Relaxed structures: Si3GeC6

Biaxial strain was applied to Si3GeC6 in the (100) plane. Positive strain is tensile. Indices refer to the conventional cell of the ordered crystal (Cm). The atoms and the rest of the lattice relaxed, so that the only stress is the imposed one.

Si3GeC6 (Cm), relaxed in OFR2 (VASP):
{"group": "Cm", "cell": {"a": 15.751, "b": 3.052, "c": 4.427, "beta": 106.28}, "sites": [["C", "2a", 0.0498, 0.5, 0.6277], ["C", "2a", 0.1532, 0.5, 0.5739], ["C", "2a", 0.2397, 0.5, 0.8771], ["C", "2a", 0.2601, 0, 0.1227], ["C", "2a", 0.3467, 0, 0.4256], ["C", "2a", 0.4513, 0, 0.3591], ["Ge", "2a", 0.0539, 0, 0.8915], ["Si", "2a", 0.1673, 0, 0.3304], ["Si", "2a", 0.3343, 0.5, 0.6747], ["Si", "2a", 0.4437, 0.5, 0.1172]]}

Si3GeC6 (Cm), -1.5% biaxial strain in the (100) plane, relaxed in HSE06 (our DFT code):
{"group": "Cm", "cell": {"a": 15.694, "b": 2.982, "c": 4.344, "beta": 105.91}, "sites": [["C", "2a", 0.05, 0.5, 0.6246], ["C", "2a", 0.1539, 0.5, 0.5769], ["C", "2a", 0.2396, 0.5, 0.8807], ["C", "2a", 0.2603, 0, 0.1188], ["C", "2a", 0.3462, 0, 0.4222], ["C", "2a", 0.451, 0, 0.3623], ["Ge", "2a", 0.0541, 0, 0.8926], ["Si", "2a", 0.168, 0, 0.3307], ["Si", "2a", 0.3336, 0.5, 0.6741], ["Si", "2a", 0.4433, 0.5, 0.1172]]}

Si3GeC6 (Cm), -1.5% biaxial strain in the (100) plane, relaxed in PBEsol (our DFT code):
{"group": "Cm", "cell": {"a": 15.673, "b": 2.983, "c": 4.359, "beta": 106.11}, "sites": [["C", "2a", 0.0498, 0.5, 0.6237], ["C", "2a", 0.1533, 0.5, 0.5785], ["C", "2a", 0.2392, 0.5, 0.8807], ["C", "2a", 0.2606, 0, 0.1181], ["C", "2a", 0.3466, 0, 0.4204], ["C", "2a", 0.4515, 0, 0.3638], ["Ge", "2a", 0.0542, 0, 0.8937], ["Si", "2a", 0.1686, 0, 0.3327], ["Si", "2a", 0.3331, 0.5, 0.672], ["Si", "2a", 0.4431, 0.5, 0.1165]]}

Si3GeC6 (Cm), -1.5% biaxial strain in the (100) plane, relaxed in r2SCAN (our DFT code):
{"group": "Cm", "cell": {"a": 15.821, "b": 3.0, "c": 4.347, "beta": 105.79}, "sites": [["C", "2a", 0.0502, 0.5, 0.6263], ["C", "2a", 0.1549, 0.5, 0.5754], ["C", "2a", 0.2399, 0.5, 0.8786], ["C", "2a", 0.2598, 0, 0.1205], ["C", "2a", 0.3445, 0, 0.4236], ["C", "2a", 0.4518, 0, 0.3605], ["Ge", "2a", 0.0539, 0, 0.893], ["Si", "2a", 0.1675, 0, 0.329], ["Si", "2a", 0.334, 0.5, 0.6758], ["Si", "2a", 0.4436, 0.5, 0.1172]]}

Si3GeC6 (Cm), -1.5% biaxial strain in the (100) plane, relaxed in OFR2 (VASP):
{"group": "Cm", "cell": {"a": 15.832, "b": 3.006, "c": 4.361, "beta": 105.9}, "sites": [["C", "2a", 0.0501, 0.5, 0.6263], ["C", "2a", 0.1541, 0.5, 0.5751], ["C", "2a", 0.2398, 0.5, 0.8793], ["C", "2a", 0.2599, 0, 0.1203], ["C", "2a", 0.3457, 0, 0.4242], ["C", "2a", 0.4513, 0, 0.3605], ["Ge", "2a", 0.0541, 0, 0.8938], ["Si", "2a", 0.1676, 0, 0.3297], ["Si", "2a", 0.3339, 0.5, 0.6752], ["Si", "2a", 0.4435, 0.5, 0.1156]]}

Si3GeC6 (Cm), -0.75% biaxial strain in the (100) plane, relaxed in HSE06 (our DFT code):
{"group": "Cm", "cell": {"a": 15.657, "b": 3.005, "c": 4.377, "beta": 106.1}, "sites": [["C", "2a", 0.0499, 0.5, 0.6254], ["C", "2a", 0.1535, 0.5, 0.5763], ["C", "2a", 0.2396, 0.5, 0.8798], ["C", "2a", 0.2603, 0, 0.1198], ["C", "2a", 0.3466, 0, 0.4229], ["C", "2a", 0.451, 0, 0.3615], ["Ge", "2a", 0.054, 0, 0.8914], ["Si", "2a", 0.1678, 0, 0.3311], ["Si", "2a", 0.3338, 0.5, 0.6739], ["Si", "2a", 0.4434, 0.5, 0.118]]}

Si3GeC6 (Cm), -0.75% biaxial strain in the (100) plane, relaxed in PBEsol (our DFT code):
{"group": "Cm", "cell": {"a": 15.634, "b": 3.006, "c": 4.392, "beta": 106.31}, "sites": [["C", "2a", 0.0497, 0.5, 0.6245], ["C", "2a", 0.1529, 0.5, 0.578], ["C", "2a", 0.2392, 0.5, 0.8798], ["C", "2a", 0.2606, 0, 0.1192], ["C", "2a", 0.3469, 0, 0.421], ["C", "2a", 0.4515, 0, 0.3629], ["Ge", "2a", 0.0541, 0, 0.8924], ["Si", "2a", 0.1684, 0, 0.3331], ["Si", "2a", 0.3333, 0.5, 0.6718], ["Si", "2a", 0.4432, 0.5, 0.1174]]}

Si3GeC6 (Cm), -0.75% biaxial strain in the (100) plane, relaxed in r2SCAN (our DFT code):
{"group": "Cm", "cell": {"a": 15.779, "b": 3.023, "c": 4.38, "beta": 105.98}, "sites": [["C", "2a", 0.05, 0.5, 0.6271], ["C", "2a", 0.1545, 0.5, 0.5747], ["C", "2a", 0.2398, 0.5, 0.8776], ["C", "2a", 0.2599, 0, 0.1218], ["C", "2a", 0.345, 0, 0.4244], ["C", "2a", 0.4517, 0, 0.3597], ["Ge", "2a", 0.0539, 0, 0.8918], ["Si", "2a", 0.1673, 0, 0.3293], ["Si", "2a", 0.3342, 0.5, 0.6757], ["Si", "2a", 0.4437, 0.5, 0.118]]}

Si3GeC6 (Cm), -0.75% biaxial strain in the (100) plane, relaxed in OFR2 (VASP):
{"group": "Cm", "cell": {"a": 15.789, "b": 3.029, "c": 4.394, "beta": 106.09}, "sites": [["C", "2a", 0.0499, 0.5, 0.6271], ["C", "2a", 0.1537, 0.5, 0.5744], ["C", "2a", 0.2398, 0.5, 0.8782], ["C", "2a", 0.26, 0, 0.1215], ["C", "2a", 0.3462, 0, 0.425], ["C", "2a", 0.4512, 0, 0.3597], ["Ge", "2a", 0.054, 0, 0.8927], ["Si", "2a", 0.1675, 0, 0.3301], ["Si", "2a", 0.3341, 0.5, 0.6749], ["Si", "2a", 0.4436, 0.5, 0.1165]]}

Si3GeC6 (Cm), +0.75% biaxial strain in the (100) plane, relaxed in HSE06 (our DFT code):
{"group": "Cm", "cell": {"a": 15.589, "b": 3.05, "c": 4.443, "beta": 106.47}, "sites": [["C", "2a", 0.0496, 0.5, 0.6267], ["C", "2a", 0.1529, 0.5, 0.5754], ["C", "2a", 0.2395, 0.5, 0.8778], ["C", "2a", 0.2604, 0, 0.1221], ["C", "2a", 0.3473, 0, 0.424], ["C", "2a", 0.4511, 0, 0.3602], ["Ge", "2a", 0.0538, 0, 0.889], ["Si", "2a", 0.1675, 0, 0.3316], ["Si", "2a", 0.3342, 0.5, 0.6737], ["Si", "2a", 0.4436, 0.5, 0.1195]]}

Si3GeC6 (Cm), +0.75% biaxial strain in the (100) plane, relaxed in PBEsol (our DFT code):
{"group": "Cm", "cell": {"a": 15.553, "b": 3.052, "c": 4.458, "beta": 106.6}, "sites": [["C", "2a", 0.0485, 0.5, 0.4586], ["C", "2a", 0.1521, 0.5, 0.7264], ["C", "2a", 0.2392, 0.5, 0.6003], ["C", "2a", 0.2609, 0, 0.3994], ["C", "2a", 0.3478, 0, 0.2727], ["C", "2a", 0.4506, 0, 0.5269], ["Ge", "2a", 0.4461, 0.5, 0.7822], ["Si", "2a", 0.0566, 0, 0.232], ["Si", "2a", 0.1663, 0, 0.0039], ["Si", "2a", 0.3319, 0.5, 0.9977]]}

Si3GeC6 (Cm), +0.75% biaxial strain in the (100) plane, relaxed in r2SCAN (our DFT code):
{"group": "Cm", "cell": {"a": 15.701, "b": 3.068, "c": 4.446, "beta": 106.36}, "sites": [["C", "2a", 0.0498, 0.5, 0.6283], ["C", "2a", 0.1535, 0.5, 0.5736], ["C", "2a", 0.2397, 0.5, 0.8751], ["C", "2a", 0.2601, 0, 0.1246], ["C", "2a", 0.3462, 0, 0.4257], ["C", "2a", 0.4515, 0, 0.3584], ["Ge", "2a", 0.0537, 0, 0.8895], ["Si", "2a", 0.167, 0, 0.3298], ["Si", "2a", 0.3346, 0.5, 0.6755], ["Si", "2a", 0.4439, 0.5, 0.1194]]}

Si3GeC6 (Cm), +0.75% biaxial strain in the (100) plane, relaxed in OFR2 (VASP):
{"group": "Cm", "cell": {"a": 15.713, "b": 3.075, "c": 4.461, "beta": 106.47}, "sites": [["C", "2a", 0.0497, 0.5, 0.6283], ["C", "2a", 0.1528, 0.5, 0.5734], ["C", "2a", 0.2397, 0.5, 0.8758], ["C", "2a", 0.2602, 0, 0.1241], ["C", "2a", 0.3472, 0, 0.4262], ["C", "2a", 0.4513, 0, 0.3585], ["Ge", "2a", 0.0538, 0, 0.8904], ["Si", "2a", 0.1672, 0, 0.3307], ["Si", "2a", 0.3345, 0.5, 0.6745], ["Si", "2a", 0.4438, 0.5, 0.118]]}

Si3GeC6 (Cm), +1.5% biaxial strain in the (100) plane, relaxed in HSE06 (our DFT code):
{"group": "Cm", "cell": {"a": 15.559, "b": 3.073, "c": 4.476, "beta": 106.66}, "sites": [["C", "2a", 0.0495, 0.5, 0.6272], ["C", "2a", 0.1525, 0.5, 0.575], ["C", "2a", 0.2394, 0.5, 0.8767], ["C", "2a", 0.2605, 0, 0.1234], ["C", "2a", 0.3477, 0, 0.4244], ["C", "2a", 0.4511, 0, 0.3597], ["Ge", "2a", 0.0537, 0, 0.8879], ["Si", "2a", 0.1673, 0, 0.3318], ["Si", "2a", 0.3344, 0.5, 0.6737], ["Si", "2a", 0.4438, 0.5, 0.1202]]}

Si3GeC6 (Cm), +1.5% biaxial strain in the (100) plane, relaxed in PBEsol (our DFT code):
{"group": "Cm", "cell": {"a": 15.518, "b": 3.074, "c": 4.492, "beta": 106.74}, "sites": [["C", "2a", 0.0493, 0.5, 0.4724], ["C", "2a", 0.1518, 0.5, 0.7269], ["C", "2a", 0.239, 0.5, 0.6018], ["C", "2a", 0.2608, 0, 0.3984], ["C", "2a", 0.3483, 0, 0.2741], ["C", "2a", 0.4515, 0, 0.542], ["Ge", "2a", 0.0538, 0, 0.2188], ["Si", "2a", 0.1679, 0, 0.0017], ["Si", "2a", 0.3339, 0.5, 0.9965], ["Si", "2a", 0.4436, 0.5, 0.7675]]}

Si3GeC6 (Cm), +1.5% biaxial strain in the (100) plane, relaxed in r2SCAN (our DFT code):
{"group": "Cm", "cell": {"a": 15.667, "b": 3.091, "c": 4.479, "beta": 106.54}, "sites": [["C", "2a", 0.0497, 0.5, 0.6288], ["C", "2a", 0.1531, 0.5, 0.5731], ["C", "2a", 0.2395, 0.5, 0.8736], ["C", "2a", 0.2602, 0, 0.1262], ["C", "2a", 0.3467, 0, 0.4263], ["C", "2a", 0.4515, 0, 0.358], ["Ge", "2a", 0.0536, 0, 0.8885], ["Si", "2a", 0.1668, 0, 0.33], ["Si", "2a", 0.3348, 0.5, 0.6755], ["Si", "2a", 0.444, 0.5, 0.1201]]}

Si3GeC6 (Cm), +1.5% biaxial strain in the (100) plane, relaxed in OFR2 (VASP):
{"group": "Cm", "cell": {"a": 15.678, "b": 3.098, "c": 4.494, "beta": 106.65}, "sites": [["C", "2a", 0.0487, 0.5, 0.4555], ["C", "2a", 0.1523, 0.5, 0.7313], ["C", "2a", 0.2397, 0.5, 0.605], ["C", "2a", 0.2605, 0, 0.3953], ["C", "2a", 0.3477, 0, 0.2683], ["C", "2a", 0.4504, 0, 0.5296], ["Ge", "2a", 0.4463, 0.5, 0.7819], ["Si", "2a", 0.0561, 0, 0.2309], ["Si", "2a", 0.1653, 0, 0.0051], ["Si", "2a", 0.333, 0.5, 0.997]]}

Si3GeC6 (Cm), +1.5% biaxial strain in the (100) plane, other dimensions held, relaxed in HSE06 (our DFT code):
{"group": "Cm", "cell": {"a": 15.64, "b": 3.073, "c": 4.476, "beta": 106.52}, "sites": [["C", "2a", 0.0496, 0.5, 0.6273], ["C", "2a", 0.1528, 0.5, 0.5751], ["C", "2a", 0.2395, 0.5, 0.8767], ["C", "2a", 0.2605, 0, 0.1234], ["C", "2a", 0.3474, 0, 0.4244], ["C", "2a", 0.4511, 0, 0.3596], ["Ge", "2a", 0.0537, 0, 0.8884], ["Si", "2a", 0.1673, 0, 0.3314], ["Si", "2a", 0.3344, 0.5, 0.674], ["Si", "2a", 0.4438, 0.5, 0.1198]]}

Si3GeC6 (Cm), +1.5% biaxial strain in the (100) plane, other dimensions held, relaxed in PBEsol (our DFT code):
{"group": "Cm", "cell": {"a": 15.61, "b": 3.074, "c": 4.492, "beta": 106.7}, "sites": [["C", "2a", 0.0494, 0.5, 0.4725], ["C", "2a", 0.1521, 0.5, 0.7275], ["C", "2a", 0.2391, 0.5, 0.6019], ["C", "2a", 0.2608, 0, 0.3983], ["C", "2a", 0.3479, 0, 0.2733], ["C", "2a", 0.4515, 0, 0.542], ["Ge", "2a", 0.0539, 0, 0.2184], ["Si", "2a", 0.1679, 0, 0.0021], ["Si", "2a", 0.3339, 0.5, 0.9961], ["Si", "2a", 0.4436, 0.5, 0.7678]]}

Si3GeC6 (Cm), +1.5% biaxial strain in the (100) plane, other dimensions held, relaxed in r2SCAN (our DFT code):
{"group": "Cm", "cell": {"a": 15.757, "b": 3.091, "c": 4.479, "beta": 106.4}, "sites": [["C", "2a", 0.0498, 0.5, 0.6289], ["C", "2a", 0.1535, 0.5, 0.5733], ["C", "2a", 0.2396, 0.5, 0.8737], ["C", "2a", 0.2601, 0, 0.1261], ["C", "2a", 0.3462, 0, 0.4261], ["C", "2a", 0.4516, 0, 0.3578], ["Ge", "2a", 0.0536, 0, 0.8889], ["Si", "2a", 0.1668, 0, 0.3296], ["Si", "2a", 0.3347, 0.5, 0.6758], ["Si", "2a", 0.444, 0.5, 0.1197]]}

Si3GeC6 (Cm), +1.5% biaxial strain in the (100) plane, other dimensions held, relaxed in OFR2 (VASP):
{"group": "Cm", "cell": {"a": 15.772, "b": 3.098, "c": 4.494, "beta": 106.52}, "sites": [["C", "2a", 0.0497, 0.5, 0.6289], ["C", "2a", 0.1527, 0.5, 0.5731], ["C", "2a", 0.2396, 0.5, 0.8746], ["C", "2a", 0.2602, 0, 0.1256], ["C", "2a", 0.3472, 0, 0.4266], ["C", "2a", 0.4513, 0, 0.3579], ["Ge", "2a", 0.0537, 0, 0.8898], ["Si", "2a", 0.167, 0, 0.3306], ["Si", "2a", 0.3346, 0.5, 0.6748], ["Si", "2a", 0.4439, 0.5, 0.1182]]}
